Relaxed structures: FeAl

In FeAl, every Al atom was replaced by Zn, Ga, In or Sn. Each began in the structure of FeAl, and the atoms and the lattice relaxed within its symmetry.

FeAl (Pm-3m), spin-polarized, relaxed in SCAN (GPAW):
{"group": "Pm-3m", "cell": {"a": 2.848}, "sites": [["Al", "1b", 0.5, 0.5, 0.5], ["Fe", "1a", 0, 0, 0]]}

FeZn (Pm-3m), spin-polarized, unstable to distortion according to a learned potential, relaxed in r2SCAN (our DFT code):
{"group": "Pm-3m", "cell": {"a": 2.944}, "sites": [["Fe", "1a", 0, 0, 0], ["Zn", "1b", 0.5, 0.5, 0.5]]}

FeZn (Pm-3m), spin-polarized, unstable to distortion according to a learned potential, relaxed in LDA (GPAW):
{"group": "Pm-3m", "cell": {"a": 2.826}, "sites": [["Fe", "1a", 0, 0, 0], ["Zn", "1b", 0.5, 0.5, 0.5]]}

FeZn (Pm-3m), spin-polarized, unstable to distortion according to a learned potential, relaxed in SCAN (GPAW):
{"group": "Pm-3m", "cell": {"a": 2.931}, "sites": [["Fe", "1a", 0, 0, 0], ["Zn", "1b", 0.5, 0.5, 0.5]]}

FeZn (Pm-3m), spin-polarized, unstable to distortion according to a learned potential, relaxed in HSE06 (our DFT code):
{"group": "Pm-3m", "cell": {"a": 3.004}, "sites": [["Fe", "1a", 0, 0, 0], ["Zn", "1b", 0.5, 0.5, 0.5]]}

FeGa (Pm-3m), spin-polarized, relaxed in SCAN (GPAW):
{"group": "Pm-3m", "cell": {"a": 2.934}, "sites": [["Fe", "1a", 0, 0, 0], ["Ga", "1b", 0.5, 0.5, 0.5]]}

FeGa (Pm-3m), spin-polarized, relaxed in HSE06 (our DFT code):
{"group": "Pm-3m", "cell": {"a": 3.026}, "sites": [["Fe", "1a", 0, 0, 0], ["Ga", "1b", 0.5, 0.5, 0.5]]}

FeIn (Pm-3m), spin-polarized, unstable to distortion according to a learned potential, relaxed in r2SCAN (our DFT code):
{"group": "Pm-3m", "cell": {"a": 3.191}, "sites": [["Fe", "1a", 0, 0, 0], ["In", "1b", 0.5, 0.5, 0.5]]}

FeIn (Pm-3m), spin-polarized, unstable to distortion according to a learned potential, relaxed in PBEsol (VASP):
{"group": "Pm-3m", "cell": {"a": 3.132}, "sites": [["Fe", "1a", 0, 0, 0], ["In", "1b", 0.5, 0.5, 0.5]]}

FeIn (Pm-3m), spin-polarized, unstable to distortion according to a learned potential, relaxed in LDA (GPAW):
{"group": "Pm-3m", "cell": {"a": 3.074}, "sites": [["Fe", "1a", 0, 0, 0], ["In", "1b", 0.5, 0.5, 0.5]]}

FeIn (Pm-3m), spin-polarized, unstable to distortion according to a learned potential, relaxed in SCAN (GPAW):
{"group": "Pm-3m", "cell": {"a": 3.173}, "sites": [["Fe", "1a", 0, 0, 0], ["In", "1b", 0.5, 0.5, 0.5]]}

FeIn (Pm-3m), spin-polarized, unstable to distortion according to a learned potential, relaxed in HSE06 (our DFT code):
{"group": "Pm-3m", "cell": {"a": 3.305}, "sites": [["Fe", "1a", 0, 0, 0], ["In", "1b", 0.5, 0.5, 0.5]]}

FeGa (Pm-3m), held on the lattice of FeAl, spin-polarized, relaxed in r2SCAN (our DFT code):
{"group": "Pm-3m", "cell": {"a": 2.851}, "sites": [["Fe", "1a", 0, 0, 0], ["Ga", "1b", 0.5, 0.5, 0.5]]}

FeGa (Pm-3m), held on the lattice of FeAl, spin-polarized, relaxed in PBEsol (VASP):
{"group": "Pm-3m", "cell": {"a": 2.846}, "sites": [["Fe", "1a", 0, 0, 0], ["Ga", "1b", 0.5, 0.5, 0.5]]}

FeGa (Pm-3m), held on the lattice of FeAl, spin-polarized, relaxed in LDA (GPAW):
{"group": "Pm-3m", "cell": {"a": 2.821}, "sites": [["Fe", "1a", 0, 0, 0], ["Ga", "1b", 0.5, 0.5, 0.5]]}

FeGa (Pm-3m), held on the lattice of FeAl, spin-polarized, relaxed in SCAN (GPAW):
{"group": "Pm-3m", "cell": {"a": 2.848}, "sites": [["Fe", "1a", 0, 0, 0], ["Ga", "1b", 0.5, 0.5, 0.5]]}

FeGa (Pm-3m), held on the lattice of FeAl, spin-polarized, relaxed in HSE06 (our DFT code):
{"group": "Pm-3m", "cell": {"a": 2.836}, "sites": [["Fe", "1a", 0, 0, 0], ["Ga", "1b", 0.5, 0.5, 0.5]]}
